Relaxed structures: GeSi7

In GeSi7 at 1.5 GPa, every Ge atom was replaced by C or Sn. Each began in the structure of GeSi7, and the atoms and the lattice relaxed at 1.5 GPa within its symmetry.

CSi7 (Amm2), at 1.5 GPa, relaxed in PBEsol (VASP):
{"group": "Amm2", "cell": {"a": 3.61, "b": 7.331, "c": 10.311}, "sites": [["C", "2b", 0.5, 0, 0.3752], ["Si", "2a", 0, 0, 0.2717], ["Si", "2a", 0, 0, 0.7501], ["Si", "2b", 0.5, 0, 0.8815], ["Si", "4d", 0, 0.2491, 0.1243], ["Si", "4e", 0.5, 0.2194, 0.4864]]}

SnSi7 (Amm2), at 1.5 GPa, relaxed in PBEsol (VASP):
{"group": "Amm2", "cell": {"a": 3.91, "b": 7.84, "c": 11.095}, "sites": [["Si", "2a", 0, 0, 0.2361], ["Si", "2a", 0, 0, 0.7509], ["Si", "2b", 0.5, 0, 0.8757], ["Si", "4d", 0, 0.2494, 0.6248], ["Si", "4e", 0.5, 0.2375, 0.0061], ["Sn", "2b", 0.5, 0, 0.3755]]}
